Relaxed structures: TaNb3W3Mo

One point defect at a time was put into TaNb3W3Mo: Nb vacancy (next to 3 Mo, 6 Nb, 1 Ta and 4 W); Mo-on-Nb antisite (next to 6 Nb and 2 W); Nb-on-W antisite (next to 1 Mo, 4 Nb, 3 Ta and 6 W). The perfect cell has 32 atoms. Its lattice was held, and the atoms relaxed.

A neutral Nb vacancy (next to 3 Mo, 6 Nb, 1 Ta and 4 W) in TaNb3W3Mo (R3m), 32-atom cell, relaxed in r2SCAN:
{"group": "R3m", "cell": {"a": 9.113, "c": 22.397}, "sites": [["Mo", "3a", 0, 0, 0.4989], ["Mo", "9b", 0.003, 0.5015, 0.4971], ["Nb", "3a", 0, 0, 0.25], ["Nb", "3a", 0, 0, 0.6242], ["Nb", "9b", 0.1679, 0.3358, 0.2053], ["Nb", "9b", 0.1681, 0.3362, 0.9585], ["Nb", "9b", 0.1742, 0.3485, 0.5828], ["Ta", "3a", 0, 0, 0.0027], ["Ta", "9b", 0.1682, 0.3364, 0.3353], ["W", "3a", 0, 0, 0.1254], ["W", "3a", 0, 0, 0.3791], ["W", "3a", 0, 0, 0.753], ["W", "9b", 0.0001, 0.5, 0.7498], ["W", "9b", 0.0005, 0.5002, 0.3781], ["W", "9b", 0.1678, 0.3357, 0.458]]}

A neutral Nb vacancy (next to 3 Mo, 6 Nb, 1 Ta and 4 W) in TaNb3W3Mo (R3m), 32-atom cell, relaxed in PBEsol:
{"group": "R3m", "cell": {"a": 9.05, "c": 22.256}, "sites": [["Mo", "3a", 0, 0, 0.501], ["Mo", "9b", 0.1679, 0.3358, 0.8358], ["Nb", "3a", 0, 0, 0.3754], ["Nb", "3a", 0, 0, 0.75], ["Nb", "9b", 0.0021, 0.501, 0.1279], ["Nb", "9b", 0.0024, 0.5012, 0.375], ["Nb", "9b", 0.0136, 0.5068, 0.7508], ["Ta", "3a", 0, 0, 0.9977], ["Ta", "9b", 0.0033, 0.5016, 0.9983], ["W", "3a", 0, 0, 0.2467], ["W", "3a", 0, 0, 0.6213], ["W", "3a", 0, 0, 0.8746], ["W", "9b", 0.002, 0.501, 0.8752], ["W", "9b", 0.1667, 0.3334, 0.5834], ["W", "9b", 0.1668, 0.3335, 0.9555]]}

A neutral Nb vacancy (next to 3 Mo, 6 Nb, 1 Ta and 4 W) in TaNb3W3Mo (R3m), 32-atom cell, relaxed in r2SCAN+SOC:
{"group": "R3m", "cell": {"a": 9.111, "c": 22.408}, "sites": [["Mo", "3a", 0, 0, 0.4989], ["Mo", "9b", 0.0029, 0.5014, 0.4971], ["Nb", "3a", 0, 0, 0.2501], ["Nb", "3a", 0, 0, 0.6243], ["Nb", "9b", 0.1679, 0.3357, 0.2052], ["Nb", "9b", 0.168, 0.3361, 0.9585], ["Nb", "9b", 0.1742, 0.3485, 0.5828], ["Ta", "3a", 0, 0, 0.0027], ["Ta", "9b", 0.1682, 0.3364, 0.3353], ["W", "3a", 0, 0, 0.1254], ["W", "3a", 0, 0, 0.3791], ["W", "3a", 0, 0, 0.7529], ["W", "9b", 0.0001, 0.5001, 0.7498], ["W", "9b", 0.0006, 0.5003, 0.3782], ["W", "9b", 0.1677, 0.3353, 0.4579]]}

A neutral Mo-on-Nb antisite (next to 6 Nb and 2 W) in TaNb3W3Mo (R3m), 32-atom cell, relaxed in r2SCAN:
{"group": "R3m", "cell": {"a": 9.113, "c": 22.397}, "sites": [["Mo", "3a", 0, 0, 0.2499], ["Mo", "3a", 0, 0, 0.4972], ["Mo", "9b", 0.1667, 0.3334, 0.8307], ["Nb", "3a", 0, 0, 0.6244], ["Nb", "3a", 0, 0, 0.8724], ["Nb", "9b", 0.0031, 0.5015, 0.8723], ["Nb", "9b", 0.1668, 0.3336, 0.5839], ["Nb", "9b", 0.1684, 0.3369, 0.9579], ["Ta", "3a", 0, 0, 0.0024], ["Ta", "9b", 0.1668, 0.3335, 0.336], ["W", "3a", 0, 0, 0.1259], ["W", "3a", 0, 0, 0.3775], ["W", "3a", 0, 0, 0.7496], ["W", "9b", 0, 0.5, 0.7495], ["W", "9b", 0.0008, 0.5004, 0.1251], ["W", "9b", 0.1669, 0.3339, 0.7115]]}

A neutral Mo-on-Nb antisite (next to 6 Nb and 2 W) in TaNb3W3Mo (R3m), 32-atom cell, relaxed in PBEsol:
{"group": "R3m", "cell": {"a": 9.05, "c": 22.256}, "sites": [["Mo", "3a", 0, 0, 0.0025], ["Mo", "3a", 0, 0, 0.2502], ["Mo", "9b", 0.0003, 0.5001, 0.0023], ["Nb", "3a", 0, 0, 0.6274], ["Nb", "3a", 0, 0, 0.8755], ["Nb", "9b", 0.0002, 0.5001, 0.2497], ["Nb", "9b", 0.0031, 0.5016, 0.8754], ["Nb", "9b", 0.168, 0.336, 0.9608], ["Ta", "3a", 0, 0, 0.4978], ["Ta", "9b", 0.0001, 0.5, 0.4977], ["W", "3a", 0, 0, 0.1228], ["W", "3a", 0, 0, 0.3742], ["W", "3a", 0, 0, 0.7501], ["W", "9b", 0.0005, 0.5002, 0.1221], ["W", "9b", 0.1667, 0.3333, 0.0836], ["W", "9b", 0.167, 0.3341, 0.7082]]}

A neutral Mo-on-Nb antisite (next to 6 Nb and 2 W) in TaNb3W3Mo (R3m), 32-atom cell, relaxed in r2SCAN+SOC:
{"group": "R3m", "cell": {"a": 9.111, "c": 22.408}, "sites": [["Mo", "3a", 0, 0, 0.25], ["Mo", "3a", 0, 0, 0.4972], ["Mo", "9b", 0.1667, 0.3335, 0.8307], ["Nb", "3a", 0, 0, 0.6244], ["Nb", "3a", 0, 0, 0.8723], ["Nb", "9b", 0.0031, 0.5015, 0.8723], ["Nb", "9b", 0.1668, 0.3336, 0.584], ["Nb", "9b", 0.1684, 0.3369, 0.9579], ["Ta", "3a", 0, 0, 0.0025], ["Ta", "9b", 0.1668, 0.3335, 0.336], ["W", "3a", 0, 0, 0.1259], ["W", "3a", 0, 0, 0.3776], ["W", "3a", 0, 0, 0.7495], ["W", "9b", 0.0008, 0.5004, 0.1251], ["W", "9b", 0.1667, 0.3334, 0.0828], ["W", "9b", 0.1669, 0.3339, 0.7116]]}

A neutral Nb-on-W antisite (next to 1 Mo, 4 Nb, 3 Ta and 6 W) in TaNb3W3Mo (R3m), 32-atom cell, relaxed in r2SCAN:
{"group": "R3m", "cell": {"a": 9.113, "c": 22.397}, "sites": [["Mo", "3a", 0, 0, 0.4977], ["Mo", "9b", 0.0009, 0.5005, 0.4974], ["Nb", "3a", 0, 0, 0.2497], ["Nb", "3a", 0, 0, 0.3785], ["Nb", "3a", 0, 0, 0.6245], ["Nb", "3a", 0, 0, 0.872], ["Nb", "9b", 0.0004, 0.5002, 0.6247], ["Nb", "9b", 0.0004, 0.5002, 0.8718], ["Nb", "9b", 0.1668, 0.3337, 0.584], ["Ta", "3a", 0, 0, 0.0024], ["Ta", "9b", 0.1681, 0.3362, 0.3357], ["W", "3a", 0, 0, 0.125], ["W", "3a", 0, 0, 0.7497], ["W", "9b", 0, 0.5, 0.3783], ["W", "9b", 0.0027, 0.5014, 0.7497], ["W", "9b", 0.167, 0.3339, 0.4585]]}

A neutral Nb-on-W antisite (next to 1 Mo, 4 Nb, 3 Ta and 6 W) in TaNb3W3Mo (R3m), 32-atom cell, relaxed in PBEsol:
{"group": "R3m", "cell": {"a": 9.05, "c": 22.256}, "sites": [["Mo", "3a", 0, 0, 0.0021], ["Mo", "9b", 0.1671, 0.3341, 0.3357], ["Nb", "3a", 0, 0, 0.1219], ["Nb", "3a", 0, 0, 0.2504], ["Nb", "3a", 0, 0, 0.6277], ["Nb", "3a", 0, 0, 0.8754], ["Nb", "9b", 0.0003, 0.5002, 0.2496], ["Nb", "9b", 0.1668, 0.3337, 0.9612], ["Nb", "9b", 0.1669, 0.3338, 0.2086], ["Ta", "3a", 0, 0, 0.4979], ["Ta", "9b", 0.0025, 0.5012, 0.4979], ["W", "3a", 0, 0, 0.375], ["W", "3a", 0, 0, 0.7501], ["W", "9b", 0, 0.5, 0.1219], ["W", "9b", 0.0005, 0.5003, 0.3748], ["W", "9b", 0.1678, 0.3356, 0.0834]]}

A neutral Nb-on-W antisite (next to 1 Mo, 4 Nb, 3 Ta and 6 W) in TaNb3W3Mo (R3m), 32-atom cell, relaxed in r2SCAN+SOC:
{"group": "R3m", "cell": {"a": 9.111, "c": 22.408}, "sites": [["Mo", "3a", 0, 0, 0.4977], ["Mo", "9b", 0.0008, 0.5004, 0.4974], ["Nb", "3a", 0, 0, 0.2497], ["Nb", "3a", 0, 0, 0.3785], ["Nb", "3a", 0, 0, 0.6246], ["Nb", "3a", 0, 0, 0.872], ["Nb", "9b", 0.0004, 0.5002, 0.8718], ["Nb", "9b", 0.0006, 0.5003, 0.6247], ["Nb", "9b", 0.1668, 0.3337, 0.584], ["Ta", "3a", 0, 0, 0.0024], ["Ta", "9b", 0.168, 0.3361, 0.3357], ["W", "3a", 0, 0, 0.1249], ["W", "3a", 0, 0, 0.7496], ["W", "9b", 0, 0.5, 0.3784], ["W", "9b", 0.0027, 0.5014, 0.7497], ["W", "9b", 0.167, 0.3341, 0.4584]]}
